Relaxed structures: CuTi4Al5

Shear strain was applied to CuTi4Al5 between [001] and [110]. The strain is the decrease of the right angle between them, in hundredths of a radian. Indices refer to the conventional cell of the ordered crystal (P4/mmm). Only the atoms relaxed in the strained cells.

CuTi4Al5 (P4/mmm), relaxed in LDA (our DFT code):
{"group": "P4/mmm", "cell": {"a": 2.787, "c": 18.959}, "sites": [["Al", "1d", 0.5, 0.5, 0.5], ["Al", "2h", 0.5, 0.5, 0.0838], ["Al", "2h", 0.5, 0.5, 0.2907], ["Cu", "1a", 0, 0, 0], ["Ti", "2g", 0, 0, 0.1856], ["Ti", "2g", 0, 0, 0.3947]]}

CuTi4Al5 (P4/mmm), relaxed in r2SCAN+D3(BJ)-ATM (our DFT code):
{"group": "P4/mmm", "cell": {"a": 2.82, "c": 19.162}, "sites": [["Al", "1d", 0.5, 0.5, 0.5], ["Al", "2h", 0.5, 0.5, 0.0834], ["Al", "2h", 0.5, 0.5, 0.2904], ["Cu", "1a", 0, 0, 0], ["Ti", "2g", 0, 0, 0.185], ["Ti", "2g", 0, 0, 0.3947]]}

CuTi4Al5 (P4/mmm), +0.75% shear strain between [001] and [110], relaxed in r2SCAN (our DFT code):
{"group": "C2/m", "cell": {"a": 4.004, "b": 4.004, "c": 19.247, "beta": 90.43}, "sites": [["Al", "2d", 0, 0.5, 0.5], ["Al", "4i", 0.0001, 0.5, 0.7096], ["Al", "4i", 0.0003, 0.5, 0.9166], ["Cu", "2a", 0, 0, 0], ["Ti", "4i", 0, 0, 0.185], ["Ti", "4i", 0.0001, 0, 0.3946]]}

CuTi4Al5 (P4/mmm), +0.75% shear strain between [001] and [110], relaxed in PBEsol (VASP):
{"group": "C2/m", "cell": {"a": 3.984, "b": 3.984, "c": 19.156, "beta": 90.43}, "sites": [["Al", "2d", 0, 0.5, 0.5], ["Al", "4i", 0.0001, 0.5, 0.7091], ["Al", "4i", 0.0004, 0.5, 0.9157], ["Cu", "2a", 0, 0, 0], ["Ti", "4i", 0, 0, 0.8142], ["Ti", "4i", 0.0001, 0, 0.3949]]}

CuTi4Al5 (P4/mmm), +0.75% shear strain between [001] and [110], relaxed in LDA (our DFT code):
{"group": "C2/m", "cell": {"a": 3.942, "b": 3.942, "c": 18.958, "beta": 90.43}, "sites": [["Al", "2d", 0, 0.5, 0.5], ["Al", "4i", 0.0001, 0.5, 0.7093], ["Al", "4i", 0.0004, 0.5, 0.9162], ["Cu", "2a", 0, 0, 0], ["Ti", "4i", 0, 0, 0.1856], ["Ti", "4i", 0.0001, 0, 0.3947]]}

CuTi4Al5 (P4/mmm), +0.75% shear strain between [001] and [110], relaxed in r2SCAN+D3(BJ)-ATM (our DFT code):
{"group": "C2/m", "cell": {"a": 3.988, "b": 3.988, "c": 19.162, "beta": 90.43}, "sites": [["Al", "2d", 0, 0.5, 0.5], ["Al", "4i", 0, 0.5, 0.7096], ["Al", "4i", 0.0003, 0.5, 0.9166], ["Cu", "2a", 0, 0, 0], ["Ti", "4i", 0.0001, 0, 0.185], ["Ti", "4i", 0.0001, 0, 0.3947]]}

CuTi4Al5 (P4/mmm), +0.75% shear strain between [001] and [110], relaxed in HSE06 (our DFT code):
{"group": "C2/m", "cell": {"a": 3.993, "b": 3.993, "c": 19.409, "beta": 90.43}, "sites": [["Al", "2d", 0, 0.5, 0.5], ["Al", "4i", 0.0003, 0.5, 0.7089], ["Al", "4i", 0.0008, 0.5, 0.9143], ["Cu", "2a", 0, 0, 0], ["Ti", "4i", 0, 0, 0.3945], ["Ti", "4i", 0.0003, 0, 0.814]]}

CuTi4Al5 (P4/mmm), +1.5% shear strain between [001] and [110], relaxed in r2SCAN (our DFT code):
{"group": "C2/m", "cell": {"a": 4.004, "b": 4.004, "c": 19.247, "beta": 90.86}, "sites": [["Al", "2d", 0, 0.5, 0.5], ["Al", "4i", 0.0001, 0.5, 0.7096], ["Al", "4i", 0.0007, 0.5, 0.9166], ["Cu", "2a", 0, 0, 0], ["Ti", "4i", 0.0001, 0, 0.185], ["Ti", "4i", 0.0001, 0, 0.3946]]}

CuTi4Al5 (P4/mmm), +1.5% shear strain between [001] and [110], relaxed in PBEsol (VASP):
{"group": "C2/m", "cell": {"a": 3.984, "b": 3.984, "c": 19.156, "beta": 90.86}, "sites": [["Al", "2d", 0, 0.5, 0.5], ["Al", "4i", 0.0002, 0.5, 0.7091], ["Al", "4i", 0.0009, 0.5, 0.9157], ["Cu", "2a", 0, 0, 0], ["Ti", "4i", 0, 0, 0.8142], ["Ti", "4i", 0.0001, 0, 0.3949]]}

CuTi4Al5 (P4/mmm), +1.5% shear strain between [001] and [110], relaxed in LDA (our DFT code):
{"group": "C2/m", "cell": {"a": 3.942, "b": 3.942, "c": 18.959, "beta": 90.86}, "sites": [["Al", "2d", 0, 0.5, 0.5], ["Al", "4i", 0.0002, 0.5, 0.7093], ["Al", "4i", 0.0007, 0.5, 0.9162], ["Cu", "2a", 0, 0, 0], ["Ti", "4i", 0, 0, 0.1856], ["Ti", "4i", 0.0002, 0, 0.3947]]}

CuTi4Al5 (P4/mmm), +1.5% shear strain between [001] and [110], relaxed in r2SCAN+D3(BJ)-ATM (our DFT code):
{"group": "C2/m", "cell": {"a": 3.988, "b": 3.988, "c": 19.163, "beta": 90.86}, "sites": [["Al", "2d", 0, 0.5, 0.5], ["Al", "4i", 0.0001, 0.5, 0.7096], ["Al", "4i", 0.0006, 0.5, 0.9166], ["Cu", "2a", 0, 0, 0], ["Ti", "4i", 0.0001, 0, 0.185], ["Ti", "4i", 0.0001, 0, 0.3947]]}

CuTi4Al5 (P4/mmm), +1.5% shear strain between [001] and [110], relaxed in HSE06 (our DFT code):
{"group": "C2/m", "cell": {"a": 3.993, "b": 3.993, "c": 19.409, "beta": 90.86}, "sites": [["Al", "2d", 0, 0.5, 0.5], ["Al", "4i", 0.0005, 0.5, 0.7089], ["Al", "4i", 0.0016, 0.5, 0.9143], ["Cu", "2a", 0, 0, 0], ["Ti", "4i", 0.0001, 0, 0.3945], ["Ti", "4i", 0.0004, 0, 0.8141]]}

CuTi4Al5 (P4/mmm), +2.25% shear strain between [001] and [110], relaxed in r2SCAN (our DFT code):
{"group": "C2/m", "cell": {"a": 4.004, "b": 4.004, "c": 19.248, "beta": 91.29}, "sites": [["Al", "2d", 0, 0.5, 0.5], ["Al", "4i", 0.0002, 0.5, 0.7096], ["Al", "4i", 0.0011, 0.5, 0.9166], ["Cu", "2a", 0, 0, 0], ["Ti", "4i", 0.0001, 0, 0.185], ["Ti", "4i", 0.0002, 0, 0.3946]]}

CuTi4Al5 (P4/mmm), +2.25% shear strain between [001] and [110], relaxed in PBEsol (VASP):
{"group": "C2/m", "cell": {"a": 3.984, "b": 3.984, "c": 19.157, "beta": 91.29}, "sites": [["Al", "2d", 0, 0.5, 0.5], ["Al", "4i", 0.0003, 0.5, 0.7091], ["Al", "4i", 0.0013, 0.5, 0.9157], ["Cu", "2a", 0, 0, 0], ["Ti", "4i", 0.0001, 0, 0.8142], ["Ti", "4i", 0.0002, 0, 0.3949]]}

CuTi4Al5 (P4/mmm), +2.25% shear strain between [001] and [110], relaxed in LDA (our DFT code):
{"group": "C2/m", "cell": {"a": 3.942, "b": 3.942, "c": 18.959, "beta": 91.29}, "sites": [["Al", "2d", 0, 0.5, 0.5], ["Al", "4i", 0.0002, 0.5, 0.7093], ["Al", "4i", 0.0011, 0.5, 0.9162], ["Cu", "2a", 0, 0, 0], ["Ti", "4i", 0, 0, 0.1856], ["Ti", "4i", 0.0003, 0, 0.3947]]}

CuTi4Al5 (P4/mmm), +2.25% shear strain between [001] and [110], relaxed in r2SCAN+D3(BJ)-ATM (our DFT code):
{"group": "C2/m", "cell": {"a": 3.988, "b": 3.988, "c": 19.163, "beta": 91.29}, "sites": [["Al", "2d", 0, 0.5, 0.5], ["Al", "4i", 0.0001, 0.5, 0.7096], ["Al", "4i", 0.001, 0.5, 0.9166], ["Cu", "2a", 0, 0, 0], ["Ti", "4i", 0.0002, 0, 0.185], ["Ti", "4i", 0.0002, 0, 0.3947]]}

CuTi4Al5 (P4/mmm), +2.25% shear strain between [001] and [110], relaxed in HSE06 (our DFT code):
{"group": "C2/m", "cell": {"a": 3.993, "b": 3.993, "c": 19.41, "beta": 91.29}, "sites": [["Al", "2d", 0, 0.5, 0.5], ["Al", "4i", 0.0007, 0.5, 0.7089], ["Al", "4i", 0.0023, 0.5, 0.9143], ["Cu", "2a", 0, 0, 0], ["Ti", "4i", 0.0002, 0, 0.3945], ["Ti", "4i", 0.0006, 0, 0.8141]]}
